Relaxed structures: W4S3Se4Te

In W4S3Se4Te, a fraction x of the W atoms was replaced by Nb. Every composition used one cell of 12 atoms with 4 of these sites, and the atoms and the lattice relaxed.

W4S3Se4Te (Cm), relaxed in LDA (SIESTA):
{"group": "Cm", "cell": {"a": 26.331, "b": 3.247, "c": 5.606, "beta": 102.17}, "sites": [["S", "2a", 0.1892, 0, 0.5322], ["S", "2a", 0.3146, 0.5, 0.4702], ["S", "2a", 0.4313, 0, 0.0856], ["Se", "2a", 0.0624, 0, 0.4079], ["Se", "2a", 0.1953, 0.5, 0.0419], ["Se", "2a", 0.3058, 0, 0.9602], ["Se", "2a", 0.44, 0.5, 0.593], ["Te", "2a", 0.0555, 0.5, 0.9032], ["W", "2a", 0.1299, 0.5, 0.3163], ["W", "2a", 0.1301, 0, 0.8017], ["W", "2a", 0.3728, 0.5, 0.1936], ["W", "2a", 0.3731, 0, 0.6941]]}

NbW3S3Se4Te (Cm), relaxed in rev-vdW-DF2 (VASP):
{"group": "Cm", "cell": {"a": 26.449, "b": 3.321, "c": 5.745, "beta": 102.51}, "sites": [["Nb", "2a", 0.3729, 0, 0.6895], ["S", "2a", 0.1889, 0, 0.5323], ["S", "2a", 0.3134, 0.5, 0.4642], ["S", "2a", 0.4309, 0, 0.0904], ["Se", "2a", 0.0636, 0, 0.408], ["Se", "2a", 0.1938, 0.5, 0.0405], ["Se", "2a", 0.307, 0, 0.966], ["Se", "2a", 0.4404, 0.5, 0.5904], ["Te", "2a", 0.0563, 0.5, 0.9032], ["W", "2a", 0.13, 0.5, 0.3166], ["W", "2a", 0.1301, 0, 0.8006], ["W", "2a", 0.3727, 0.5, 0.1984]]}

NbW3S3Se4Te (Cm), relaxed in LDA (SIESTA):
{"group": "Cm", "cell": {"a": 25.968, "b": 3.29, "c": 5.684, "beta": 102.61}, "sites": [["Nb", "2a", 0.3729, 0, 0.0579], ["S", "2a", 0.1894, 0, 0.844], ["S", "2a", 0.313, 0.5, 0.1647], ["S", "2a", 0.4314, 0, 0.773], ["Se", "2a", 0.0621, 0, 0.7163], ["Se", "2a", 0.1955, 0.5, 0.3467], ["Se", "2a", 0.3055, 0, 0.6495], ["Se", "2a", 0.4417, 0.5, 0.2924], ["Te", "2a", 0.0552, 0.5, 0.2066], ["W", "2a", 0.1302, 0.5, 0.9415], ["W", "2a", 0.1303, 0, 0.4583], ["W", "2a", 0.3728, 0.5, 0.5492]]}

Nb2W2S3Se4Te (Cm), relaxed in rev-vdW-DF2 (VASP):
{"group": "Cm", "cell": {"a": 26.263, "b": 3.363, "c": 5.822, "beta": 102.75}, "sites": [["Nb", "2a", 0.1267, 0, 0.8107], ["Nb", "2a", 0.3698, 0, 0.6723], ["S", "2a", 0.0677, 0.5, 0.9187], ["S", "2a", 0.1846, 0, 0.5252], ["S", "2a", 0.3094, 0.5, 0.4617], ["Se", "2a", 0.0609, 0, 0.4023], ["Se", "2a", 0.1942, 0.5, 0.0443], ["Se", "2a", 0.3073, 0, 0.9642], ["Se", "2a", 0.4391, 0.5, 0.5913], ["Te", "2a", 0.4434, 0, 0.0986], ["W", "2a", 0.1266, 0.5, 0.3018], ["W", "2a", 0.3702, 0.5, 0.2088]]}

Nb2W2S3Se4Te (Cm), relaxed in LDA (SIESTA):
{"group": "Cm", "cell": {"a": 25.781, "b": 3.332, "c": 5.76, "beta": 102.72}, "sites": [["Nb", "2a", 0.1305, 0.5, 0.93], ["Nb", "2a", 0.3733, 0.5, 0.5599], ["S", "2a", 0.1912, 0, 0.839], ["S", "2a", 0.315, 0.5, 0.159], ["S", "2a", 0.4326, 0, 0.7861], ["Se", "2a", 0.0596, 0, 0.7106], ["Se", "2a", 0.1943, 0.5, 0.3468], ["Se", "2a", 0.3044, 0, 0.6581], ["Se", "2a", 0.4405, 0.5, 0.2844], ["Te", "2a", 0.0555, 0.5, 0.2083], ["W", "2a", 0.13, 0, 0.4657], ["W", "2a", 0.3733, 0, 0.052]]}

Nb3WS3Se4Te (Cm), relaxed in rev-vdW-DF2 (VASP):
{"group": "Cm", "cell": {"a": 26.318, "b": 3.401, "c": 5.88, "beta": 102.91}, "sites": [["Nb", "2a", 0.1307, 0.5, 0.3296], ["Nb", "2a", 0.3726, 0, 0.6929], ["Nb", "2a", 0.3732, 0.5, 0.1928], ["S", "2a", 0.1904, 0, 0.539], ["S", "2a", 0.314, 0.5, 0.4672], ["S", "2a", 0.4318, 0, 0.0849], ["Se", "2a", 0.0618, 0, 0.4096], ["Se", "2a", 0.1924, 0.5, 0.0353], ["Se", "2a", 0.3056, 0, 0.961], ["Se", "2a", 0.4399, 0.5, 0.5944], ["Te", "2a", 0.0576, 0.5, 0.9022], ["W", "2a", 0.1302, 0, 0.791]]}

Nb3WS3Se4Te (Cm), relaxed in LDA (SIESTA):
{"group": "Cm", "cell": {"a": 25.818, "b": 3.372, "c": 5.817, "beta": 102.53}, "sites": [["Nb", "2a", 0.1308, 0.5, 0.9267], ["Nb", "2a", 0.3724, 0, 0.0553], ["Nb", "2a", 0.3735, 0.5, 0.5619], ["S", "2a", 0.1907, 0, 0.8343], ["S", "2a", 0.314, 0.5, 0.1686], ["S", "2a", 0.4327, 0, 0.7826], ["Se", "2a", 0.0604, 0, 0.7102], ["Se", "2a", 0.1938, 0.5, 0.343], ["Se", "2a", 0.3041, 0, 0.6553], ["Se", "2a", 0.4409, 0.5, 0.2898], ["Te", "2a", 0.0565, 0.5, 0.2086], ["W", "2a", 0.1302, 0, 0.4638]]}

Nb4S3Se4Te (Cm), relaxed in rev-vdW-DF2 (VASP):
{"group": "Cm", "cell": {"a": 26.359, "b": 3.422, "c": 5.942, "beta": 102.44}, "sites": [["Nb", "2a", 0.131, 0.5, 0.9278], ["Nb", "2a", 0.1315, 0, 0.4588], ["Nb", "2a", 0.372, 0, 0.0565], ["Nb", "2a", 0.373, 0.5, 0.5646], ["S", "2a", 0.1903, 0, 0.8384], ["S", "2a", 0.3145, 0.5, 0.1724], ["S", "2a", 0.4313, 0, 0.7837], ["Se", "2a", 0.0624, 0, 0.7105], ["Se", "2a", 0.1939, 0.5, 0.3364], ["Se", "2a", 0.3056, 0, 0.6598], ["Se", "2a", 0.4387, 0.5, 0.29], ["Te", "2a", 0.0559, 0.5, 0.2011]]}

Nb4S3Se4Te (Cm), relaxed in LDA (SIESTA):
{"group": "Cm", "cell": {"a": 25.764, "b": 3.401, "c": 5.869, "beta": 101.34}, "sites": [["Nb", "2a", 0.1312, 0.5, 0.916], ["Nb", "2a", 0.1316, 0, 0.4446], ["Nb", "2a", 0.3715, 0, 0.0681], ["Nb", "2a", 0.3734, 0.5, 0.5783], ["S", "2a", 0.1905, 0, 0.8222], ["S", "2a", 0.3142, 0.5, 0.1888], ["S", "2a", 0.4319, 0, 0.7917], ["Se", "2a", 0.0612, 0, 0.7027], ["Se", "2a", 0.1957, 0.5, 0.3218], ["Se", "2a", 0.3043, 0, 0.6746], ["Se", "2a", 0.4397, 0.5, 0.297], ["Te", "2a", 0.0549, 0.5, 0.1943]]}
